Relaxed structures: InGaAs2

In InGaAs2, one As atom in 24 (next to 1 As and 5 In) was replaced by Se or Sn. All runs used one cell of 48 atoms, in which the atoms and the lattice relaxed.

InGaAs2 (Amm2), relaxed in PBEsol:
{"group": "Amm2", "cell": {"a": 16.561, "b": 5.494, "c": 5.563}, "sites": [["As", "2a", 0, 0, 0.5355], ["As", "2b", 0.5, 0, 0.4184], ["As", "4c", 0.1863, 0, 0.976], ["As", "4c", 0.3353, 0, 0.0471], ["Ga", "2b", 0.5, 0, 0.9131], ["Ga", "4c", 0.3505, 0, 0.5507], ["In", "2a", 0, 0, 0.0339], ["In", "4c", 0.1685, 0, 0.4757]]}

InGaAs2 (Amm2), relaxed in r2SCAN:
{"group": "Amm2", "cell": {"a": 16.88, "b": 5.545, "c": 5.571}, "sites": [["As", "2a", 0, 0, 0.506], ["As", "2b", 0.5, 0, 0.4527], ["As", "4c", 0.186, 0, 0.002], ["As", "4c", 0.3328, 0, 0.0252], ["Ga", "2b", 0.5, 0, 0.9455], ["Ga", "4c", 0.3491, 0, 0.5158], ["In", "2a", 0, 0, 0.0057], ["In", "4c", 0.1675, 0, 0.5021]]}

InGaAs2 (Amm2), relaxed in HSE06:
{"group": "Amm2", "cell": {"a": 16.789, "b": 5.518, "c": 5.599}, "sites": [["As", "2a", 0, 0, 0.5322], ["As", "2b", 0.5, 0, 0.4311], ["As", "4c", 0.1884, 0, 0.9664], ["As", "4c", 0.3326, 0, 0.0539], ["Ga", "2b", 0.5, 0, 0.9265], ["Ga", "4c", 0.351, 0, 0.5526], ["In", "2a", 0, 0, 0.0304], ["In", "4c", 0.1672, 0, 0.4669]]}

Se substituting for As (next to 1 As and 5 In) in InGaAs2 (Amm2), 1 in 24, relaxed in PBEsol:
48
Lattice="-0.0078 5.4921 5.5518 -0.0078 -5.4921 5.5518 16.7338 0 -0.0235" pbc="T T T"
Se 2.767 0 0.008
As 13.619 0 0.039
Ga 8.264 0 0.332
Ga 10.829 0 2.438
Ga 5.872 0 2.57
As 16.698 0 2.68
As 3.162 -2.748 2.796
As 13.608 -2.742 2.823
In 2.785 0 2.813
In 13.915 0 2.828
As 3.162 2.748 2.796
As 13.608 2.742 2.823
Ga 8.389 -2.737 3.236
As 8.378 0 3.205
Ga 8.389 2.737 3.236
As 5.604 0 5.218
Ga 10.866 -2.737 5.257
As 11.144 0 5.289
Ga 10.866 2.737 5.257
Ga 5.881 -2.775 5.364
As 16.707 -2.747 5.449
As 16.707 2.747 5.449
Ga 5.881 2.775 5.364
In 0.04 0 5.479
In 2.807 -2.725 5.574
In 13.917 -2.745 5.603
As 3.134 0 5.565
As 13.604 0 5.597
In 2.807 2.725 5.574
In 13.917 2.745 5.603
As 8.405 -2.752 5.985
Ga 8.278 0 5.968
As 8.405 2.752 5.985
Ga 10.868 0 7.998
As 11.114 -2.763 8.066
As 5.636 -2.681 8.117
As 5.636 2.681 8.117
As 11.114 2.763 8.066
In 16.689 -2.745 8.229
As 16.705 0 8.225
In 16.689 2.745 8.229
In 2.806 0 8.315
Ga 5.857 0 8.291
In 13.9 0 8.379
As 8.41 0 8.702
As 11.111 0 10.847
In -0.006 0 11.033
As 5.756 0 11.063

Se substituting for As (next to 1 As and 5 In) in InGaAs2 (Amm2), 1 in 24, relaxed in r2SCAN (doubtful: the cells may differ in a second way, such as a distortion that only some of them made, so their differences needn't come from the stated change):
48
Lattice="0.0616 5.5169 5.6389 0.0616 -5.5169 5.6389 17.0776 0 0.1859" pbc="T T T"
As 5.853 0 0.206
As 13.894 0 0.19
Ga 11.056 0 2.533
Ga 6.161 0 2.745
In 2.858 0 2.826
Ga 8.623 -2.737 2.946
Ga 8.623 2.737 2.946
As 13.936 -2.735 3.015
As 11.458 -2.498 2.994
In 14.294 0 3.041
As 17.096 0 2.998
As 11.458 2.498 2.994
As 13.936 2.735 3.015
As 8.641 0 3.295
As 5.739 0 5.255
In 2.924 -2.742 5.624
Ga 11.17 -2.646 5.613
In 0.145 0 5.626
As 3.26 0 5.608
Ga 11.17 2.646 5.613
In 2.924 2.742 5.624
Ga 6.063 -2.721 5.73
Ga 6.063 2.721 5.73
In 14.285 -2.757 5.846
As 17.112 -2.757 5.812
In 14.285 2.757 5.846
As 17.112 2.757 5.812
As 8.657 -2.92 5.904
Ga 8.443 0 5.884
As 13.93 0 5.864
As 8.657 2.92 5.904
As 11.493 0 6.079
As 3.347 -2.756 8.449
As 5.813 -2.516 8.377
In 2.874 0 8.405
As 5.813 2.516 8.377
As 3.347 2.756 8.449
In 17.112 -2.758 8.633
As 8.673 0 8.612
Ga 11.225 0 8.599
As 17.117 0 8.626
In 17.112 2.758 8.633
In 14.305 0 8.665
Ga 6.062 0 8.853
Ga 8.435 0 11.222
As 11.558 0 11.227
In 0.139 0 11.263
Se 2.847 0 11.268

Se substituting for As (next to 1 As and 5 In) in InGaAs2 (Amm2), 1 in 24, relaxed in HSE06 (doubtful: the cells may differ in a second way, such as a distortion that only some of them made, so their differences needn't come from the stated change):
48
Lattice="0.0563 5.5077 5.6364 0.0563 -5.5077 5.6364 17.1356 0 0.17" pbc="T T T"
As 5.839 0 0.172
As 13.925 0 0.193
Ga 11.053 0 2.453
Ga 6.2 0 2.694
In 2.864 0 2.844
As 11.502 -2.494 2.884
As 17.151 0 2.949
As 11.502 2.494 2.884
As 13.949 -2.716 3.014
As 13.949 2.716 3.014
Ga 8.601 -2.742 3.118
In 14.355 0 3.062
Ga 8.601 2.742 3.118
As 8.664 0 3.335
As 5.75 0 5.197
Ga 11.184 -2.643 5.523
Ga 11.184 2.643 5.523
In 2.92 -2.732 5.636
In 0.109 0 5.596
As 3.309 0 5.623
In 2.92 2.732 5.636
Ga 6.104 -2.717 5.671
Ga 6.104 2.717 5.671
In 14.341 -2.754 5.846
As 17.164 -2.759 5.761
In 14.341 2.754 5.846
As 17.164 2.759 5.761
As 13.971 0 5.885
As 8.692 -2.921 6.005
Ga 8.451 0 5.967
As 11.532 0 5.987
As 8.692 2.921 6.005
As 5.825 -2.488 8.303
As 5.825 2.488 8.303
In 2.858 0 8.419
As 3.375 -2.745 8.46
Ga 11.259 0 8.505
As 3.375 2.745 8.46
In 17.184 -2.754 8.58
As 17.16 0 8.584
In 17.184 2.754 8.58
As 8.719 0 8.731
In 14.348 0 8.675
Ga 6.112 0 8.803
As 11.603 0 11.136
In 0.148 0 11.234
Se 2.845 0 11.28
Ga 8.434 0 11.314

Sn substituting for As (next to 1 As and 5 In) in InGaAs2 (Amm2), 1 in 24, relaxed in PBEsol:
48
Lattice="-0.0089 5.5065 5.5865 -0.0089 -5.5065 5.5865 16.6188 0 -0.0272" pbc="T T T"
Sn 3.139 0 0.203
As 13.515 0 0.175
Ga 8.339 0 0.431
Ga 10.798 0 2.421
Ga 5.83 0 2.498
As 16.566 0 2.575
As 3.088 -2.752 2.954
As 13.51 -2.752 2.972
In 13.771 0 2.975
As 3.088 2.752 2.954
As 13.51 2.752 2.972
In 2.702 0 3.057
Ga 8.34 -2.749 3.221
As 8.33 0 3.197
Ga 8.34 2.749 3.221
Ga 10.8 -2.753 5.221
As 11.047 0 5.226
Ga 10.8 2.753 5.221
Ga 5.845 -2.76 5.298
As 5.603 0 5.266
Ga 5.845 2.76 5.298
As 16.581 -2.743 5.359
In 16.501 0 5.374
As 16.581 2.743 5.359
As 3.148 0 5.747
In 13.785 -2.754 5.766
In 2.734 -2.676 5.752
As 13.48 0 5.776
In 2.734 2.676 5.752
In 13.785 2.754 5.766
As 8.341 -2.74 5.988
Ga 8.312 0 6.028
As 8.341 2.74 5.988
As 11.058 -2.745 8.027
Ga 10.793 0 8.003
As 11.058 2.745 8.027
As 5.537 -2.755 8.127
Ga 5.826 0 8.113
As 5.537 2.755 8.127
In 16.577 -2.753 8.162
As 16.574 0 8.151
In 16.577 2.753 8.162
In 2.744 0 8.481
In 13.776 0 8.563
As 8.337 0 8.751
As 11.059 0 10.817
As 5.721 0 10.914
In 16.592 0 10.953

Sn substituting for As (next to 1 As and 5 In) in InGaAs2 (Amm2), 1 in 24, relaxed in HSE06:
48
Lattice="-0.0101 5.5326 5.6119 -0.0101 -5.5326 5.6119 16.9281 0 -0.0303" pbc="T T T"
As 13.756 0 0.14
Sn 3.222 0 0.193
Ga 8.465 0 0.381
Ga 11.006 0 2.455
Ga 5.984 0 2.564
As 16.823 0 2.623
As 3.178 -2.752 2.931
As 3.178 2.752 2.931
As 13.731 -2.783 2.974
In 2.66 0 3.038
In 13.981 0 2.965
As 13.731 2.783 2.974
Ga 8.514 -2.765 3.176
As 8.51 0 3.171
Ga 8.514 2.765 3.176
Ga 5.964 -2.765 5.348
Ga 10.982 -2.77 5.293
As 5.656 0 5.276
As 11.269 0 5.27
Ga 5.964 2.765 5.348
Ga 10.982 2.77 5.293
As 16.88 -2.753 5.422
In 16.754 0 5.434
As 16.88 2.753 5.422
In 2.752 -2.687 5.742
As 3.222 0 5.718
In 2.752 2.687 5.742
In 14.06 -2.768 5.777
As 13.68 0 5.81
In 14.06 2.768 5.777
As 8.492 -2.752 5.964
Ga 8.472 0 6.014
As 8.492 2.752 5.964
As 11.305 -2.671 8.064
Ga 10.951 0 8.104
As 11.305 2.671 8.064
As 5.599 -2.848 8.174
In 16.881 -2.767 8.235
Ga 5.914 0 8.201
As 5.599 2.848 8.174
In 16.881 2.767 8.235
As 0.022 0 8.251
In 2.867 0 8.484
In 14.158 0 8.593
As 8.461 0 8.739
As 11.316 0 10.869
As 5.793 0 11.021
In 0.033 0 11.07
